Relaxed structures: Pb2Al2O5

In Pb2Al2O5, every Al atom was replaced by P, Ga or In. Each began in the structure of Pb2Al2O5, and the atoms and the lattice relaxed within its symmetry.

Pb2Al2O5 (Immm), unstable to distortion according to a learned potential, relaxed in r2SCAN (VASP):
{"group": "Immm", "cell": {"a": 3.973, "b": 6.085, "c": 15.274}, "sites": [["Al", "4i", 0, 0, 0.11], ["O", "2a", 0, 0, 0], ["O", "8l", 0, 0.2265, 0.1749], ["Pb", "4i", 0, 0, 0.31]]}

Pb2Al2O5 (Immm), unstable to distortion according to a learned potential, relaxed in SOGGA (VASP):
{"group": "Immm", "cell": {"a": 3.916, "b": 6.063, "c": 15.408}, "sites": [["Al", "4i", 0, 0, 0.1094], ["O", "2a", 0, 0, 0], ["O", "8l", 0, 0.2287, 0.1741], ["Pb", "4i", 0, 0, 0.3074]]}

Pb2P2O5 (Immm), unstable to distortion according to a learned potential, relaxed in PBEsol (VASP):
{"group": "Immm", "cell": {"a": 3.892, "b": 5.824, "c": 15.637}, "sites": [["O", "2a", 0, 0, 0], ["O", "8l", 0, 0.2158, 0.1783], ["P", "4i", 0, 0, 0.1142], ["Pb", "4i", 0, 0, 0.3225]]}

Pb2Ga2O5 (Immm), unstable to distortion according to a learned potential, relaxed in PBEsol (VASP):
{"group": "Immm", "cell": {"a": 3.972, "b": 6.088, "c": 15.879}, "sites": [["Ga", "4i", 0, 0, 0.1101], ["O", "2a", 0, 0, 0], ["O", "8l", 0, 0.2319, 0.1784], ["Pb", "4i", 0, 0, 0.3062]]}

Pb2Ga2O5 (Immm), unstable to distortion according to a learned potential, relaxed in SOGGA (VASP):
{"group": "Immm", "cell": {"a": 3.974, "b": 6.072, "c": 15.809}, "sites": [["Ga", "4i", 0, 0, 0.1103], ["O", "2a", 0, 0, 0], ["O", "8l", 0, 0.232, 0.179], ["Pb", "4i", 0, 0, 0.3065]]}

Pb2In2O5 (Immm), unstable to distortion according to a learned potential, relaxed in PBEsol (VASP):
{"group": "Immm", "cell": {"a": 3.959, "b": 6.198, "c": 17.765}, "sites": [["In", "4i", 0, 0, 0.1097], ["O", "2a", 0, 0, 0], ["O", "8l", 0, 0.2378, 0.1856], ["Pb", "4i", 0, 0, 0.2957]]}

Pb2In2O5 (Immm), unstable to distortion according to a learned potential, relaxed in SOGGA (VASP):
{"group": "Immm", "cell": {"a": 3.959, "b": 6.183, "c": 17.706}, "sites": [["In", "4i", 0, 0, 0.1099], ["O", "2a", 0, 0, 0], ["O", "8l", 0, 0.2378, 0.1861], ["Pb", "4i", 0, 0, 0.2958]]}

Pb2Ga2O5 (Immm), held on the lattice of Pb2Al2O5, relaxed in r2SCAN (VASP):
{"group": "Immm", "cell": {"a": 3.973, "b": 6.085, "c": 15.275}, "sites": [["Ga", "4i", 0, 0, 0.1138], ["O", "2a", 0, 0, 0], ["O", "8l", 0, 0.2328, 0.1833], ["Pb", "4i", 0, 0, 0.3152]]}

Pb2Ga2O5 (Immm), held on the lattice of Pb2Al2O5, relaxed in PBEsol (VASP):
{"group": "Immm", "cell": {"a": 3.92, "b": 6.071, "c": 15.449}, "sites": [["Ga", "4i", 0, 0, 0.1123], ["O", "2a", 0, 0, 0], ["O", "8l", 0, 0.2329, 0.1813], ["Pb", "4i", 0, 0, 0.3121]]}

Pb2Ga2O5 (Immm), held on the lattice of Pb2Al2O5, relaxed in SOGGA (VASP):
{"group": "Immm", "cell": {"a": 3.916, "b": 6.062, "c": 15.41}, "sites": [["Ga", "4i", 0, 0, 0.1124], ["O", "2a", 0, 0, 0], ["O", "8l", 0, 0.2328, 0.1816], ["Pb", "4i", 0, 0, 0.312]]}
